Relaxed structures: BaGe3Se4

One point defect at a time was put into BaGe3Se4: Se vacancy (site 2 of 4); Se vacancy (site 4 of 4). The perfect cell has 32 atoms. Its lattice was held, and the atoms relaxed.

BaGe3Se4 (Pm), relaxed in HSE06 (VASP):
{"group": "Pm", "cell": {"a": 4.565, "b": 4.02, "c": 11.608, "beta": 91.08}, "sites": [["Ba", "1a", 0.993, 0, 0.0008], ["Ge", "1a", 0.8053, 0, 0.4891], ["Ge", "1b", 0.1864, 0.5, 0.7658], ["Ge", "1b", 0.4515, 0.5, 0.2973], ["Se", "1a", 0.083, 0, 0.2958], ["Se", "1a", 0.5323, 0, 0.7717], ["Se", "1b", 0.1336, 0.5, 0.5554], ["Se", "1b", 0.4957, 0.5, 0.0862]]}

BaGe3Se4 (Pm), relaxed in r2SCAN (VASP):
{"group": "Pm", "cell": {"a": 4.592, "b": 4.034, "c": 11.668, "beta": 90.88}, "sites": [["Ba", "1a", 0.9943, 0, 0.0002], ["Ge", "1a", 0.8118, 0, 0.4891], ["Ge", "1b", 0.1834, 0.5, 0.766], ["Ge", "1b", 0.4495, 0.5, 0.2957], ["Se", "1a", 0.0822, 0, 0.2956], ["Se", "1a", 0.527, 0, 0.7737], ["Se", "1b", 0.1358, 0.5, 0.5562], ["Se", "1b", 0.4965, 0.5, 0.0857]]}

A neutral Se vacancy (site 2 of 4) in BaGe3Se4 (Pm), 32-atom cell, relaxed in HSE06 (VASP):
31
Lattice="-9.1291 0 -0.1009 -4.5646 8.0402 -0.0504 4.4744 0 -11.5573" pbc="T T T"
Ba -4.618 0 -11.554
Ba 0.043 0 -11.583
Se -2.057 0 -8.91
Ge 0.933 1.976 -8.898
Ge -3.671 2.134 -8.859
Se -6.518 3.918 -8.913
Se -1.953 4.122 -8.863
Ge -8.235 5.906 -8.909
Ge -3.631 6.065 -8.948
Se 2.477 0 -8.837
Se -8.672 5.905 -6.592
Se -4.276 6.116 -6.584
Se 0.289 1.925 -6.533
Se -4.107 2.135 -6.542
Ge -1.472 0 -6.413
Ge -5.791 4.025 -6.284
Ge -1.226 4.015 -6.233
Ge -6.171 0 -4.731
Ge -7.169 5.942 -3.554
Ge -2.604 2.098 -3.504
Se -4.392 3.896 -3.458
Se -8.956 4.144 -3.509
Ge -6.678 2.463 -3.403
Ge -2.113 5.578 -3.353
Se -4.196 0 -3.284
Se -6.714 6.041 -1.074
Se -6.79 1.96 -0.99
Se -2.15 1.999 -1.024
Se -11.354 6.08 -1.041
Ba -9.041 4.054 -0.195
Ba -4.477 3.986 -0.145

A neutral Se vacancy (site 2 of 4) in BaGe3Se4 (Pm), 32-atom cell, relaxed in PBEsol (GPAW):
31
Lattice="-8.753 0 -0.0436 -4.3765 8.0434 -0.0218 4.3605 0 -11.4288" pbc="T T T"
Ba -4.305 0 -11.377
Ba 0.169 0 -11.41
Se -1.921 0 -8.772
Se -6.232 3.964 -8.751
Se 2.489 0 -8.724
Ge 0.891 1.976 -8.717
Ge -3.584 2.099 -8.697
Se -1.856 4.08 -8.729
Ge -7.961 5.945 -8.718
Ge -3.485 6.068 -8.739
Se -8.338 5.998 -6.359
Se 0.382 1.871 -6.312
Se -3.962 2.045 -6.338
Se -3.994 6.172 -6.334
Ge -1.474 0 -6.22
Ge -1.13 3.94 -5.886
Ge -5.507 4.103 -5.908
Ge -5.884 0 -4.931
Ge -2.428 2.069 -3.59
Ge -6.805 5.975 -3.612
Ge -6.419 2.364 -3.456
Se -8.566 4.117 -3.465
Se -4.19 3.927 -3.443
Ge -2.042 5.68 -3.435
Se -4.015 0 -3.271
Se -1.999 2.013 -1.097
Se -6.376 6.03 -1.118
Se -6.459 1.958 -1.025
Se -10.835 6.085 -1.047
Ba -4.232 3.987 -0.027
Ba -8.608 4.056 -0.049

A neutral Se vacancy (site 2 of 4) in BaGe3Se4 (Pm), 32-atom cell, relaxed in r2SCAN (VASP):
31
Lattice="-9.1842 0 -0.0852 -4.5921 8.0678 -0.0426 4.522 0 -11.6256" pbc="T T T"
Ba -4.617 0 -11.599
Ba 0.086 0 -11.634
Se -2.062 0 -8.96
Se -6.547 3.934 -8.974
Ge -8.273 5.934 -8.953
Ge -3.621 6.093 -8.993
Se 2.521 0 -8.889
Ge 0.971 1.974 -8.95
Ge -3.681 2.134 -8.911
Se -1.955 4.134 -8.932
Se 0.318 1.936 -6.581
Se -4.143 2.135 -6.6
Se -8.735 5.933 -6.642
Se -4.274 6.132 -6.624
Ge -1.429 0 -6.463
Ge -5.798 4.027 -6.354
Ge -1.206 4.041 -6.311
Ge -6.3 0 -4.675
Ge -2.635 2.069 -3.506
Se -4.39 3.897 -3.465
Se -8.982 4.171 -3.508
Ge -7.227 5.999 -3.549
Ge -6.75 2.45 -3.362
Se -4.257 0 -3.285
Ge -2.158 5.618 -3.32
Se -6.737 6.062 -1.068
Se -6.816 1.966 -0.955
Se -2.145 2.006 -1.025
Se -11.408 6.102 -0.998
Ba -9.075 4.068 -0.168
Ba -4.483 4 -0.126

A neutral Se vacancy (site 4 of 4) in BaGe3Se4 (Pm), 32-atom cell, relaxed in HSE06 (VASP):
31
Lattice="-9.1291 0 -0.1009 -4.5646 8.0402 -0.0504 4.4744 0 -11.5573" pbc="T T T"
Ba -0.132 4.015 -11.581
Ba 4.433 0.005 -11.53
Se -6.701 4.028 -9.006
Se -2.397 4.095 -8.961
Ge -8.262 6.03 -8.98
Se -6.701 8.032 -9.006
Se -2.397 7.965 -8.961
Ge -3.785 2.03 -8.917
Ge 0.78 1.99 -8.866
Ge -4.097 6.03 -8.429
Se -4.034 2.052 -6.487
Se -8.555 6.03 -6.544
Se 0.53 1.968 -6.436
Ge -5.285 4.192 -5.913
Ge -5.285 7.869 -5.913
Ge -10.056 8.022 -5.769
Ge -0.927 4.038 -5.668
Ge -7.087 1.991 -3.577
Se -8.747 4.001 -3.551
Se -4.218 4.075 -3.564
Se -4.218 7.985 -3.564
Se -4.182 0.019 -3.5
Ge -2.522 2.029 -3.527
Ge -7.048 6.03 -3.537
Ge -2.535 6.03 -3.502
Se -6.87 1.997 -1.11
Se -2.306 2.023 -1.06
Se -11.436 6.03 -1.147
Se -6.85 6.03 -1.083
Ba -9.14 4.036 -0.105
Ba -9.14 8.024 -0.105

A neutral Se vacancy (site 4 of 4) in BaGe3Se4 (Pm), 32-atom cell, relaxed in PBEsol (GPAW):
31
Lattice="-8.753 0 -0.0436 -4.3765 8.0434 -0.0218 4.3605 0 -11.4288" pbc="T T T"
Ba -4.303 4.039 -11.469
Ba -4.303 8.026 -11.469
Ba -4.326 0.014 -11.421
Ba 0.05 4.008 -11.399
Se -6.278 4.029 -8.801
Ge -7.875 6.033 -8.803
Se -6.278 8.036 -8.801
Ge 0.809 1.949 -8.72
Ge -3.568 2.072 -8.742
Se -2.14 4.127 -8.71
Se -2.14 7.938 -8.71
Ge -3.933 6.033 -8.196
Se -8.215 6.033 -6.39
Se 0.468 1.967 -6.309
Se -3.909 2.055 -6.33
Ge -5.258 4.173 -5.772
Ge -5.258 7.892 -5.772
Ge -1.034 4.052 -5.68
Ge -9.787 8.013 -5.724
Ge -6.755 2.016 -3.583
Ge -2.379 2.006 -3.561
Se -8.429 4.016 -3.468
Se -4.065 4.073 -3.474
Ge -6.721 6.033 -3.525
Ge -2.382 6.033 -3.519
Se -4.065 7.992 -3.474
Se -4.053 0.005 -3.446
Se -6.482 2.004 -1.098
Se -2.105 2.017 -1.076
Se -10.865 6.033 -1.095
Se -6.458 6.033 -1.062

A neutral Se vacancy (site 4 of 4) in BaGe3Se4 (Pm), 32-atom cell, relaxed in r2SCAN (VASP):
31
Lattice="-9.1842 0 -0.0852 -4.5921 8.0678 -0.0426 4.522 0 -11.6256" pbc="T T T"
Ba -4.678 4.053 -11.706
Ba -4.678 8.048 -11.706
Ba 4.485 0.005 -11.595
Ba -0.107 4.029 -11.637
Se -6.774 4.044 -9.079
Se -6.774 8.058 -9.079
Ge -3.804 2.037 -8.963
Se -2.394 4.105 -9.021
Ge -8.339 6.051 -9.014
Se -2.394 7.997 -9.021
Ge 0.788 1.997 -8.92
Ge -4.062 6.051 -8.463
Se -8.581 6.051 -6.568
Se -4.036 2.045 -6.525
Se 0.556 1.989 -6.482
Ge -5.243 4.201 -5.946
Ge -5.243 7.901 -5.946
Ge -10.081 8.035 -5.779
Ge -0.897 4.067 -5.694
Ge -7.135 2.003 -3.555
Se -4.247 4.083 -3.576
Se -4.247 8.019 -3.576
Se -4.211 0.015 -3.502
Ge -2.543 2.031 -3.512
Se -8.803 4.019 -3.544
Ge -7.096 6.051 -3.515
Ge -2.562 6.051 -3.513
Se -6.913 2.008 -1.089
Se -11.505 6.051 -1.142
Se -6.891 6.051 -1.061
Se -2.321 2.026 -1.047
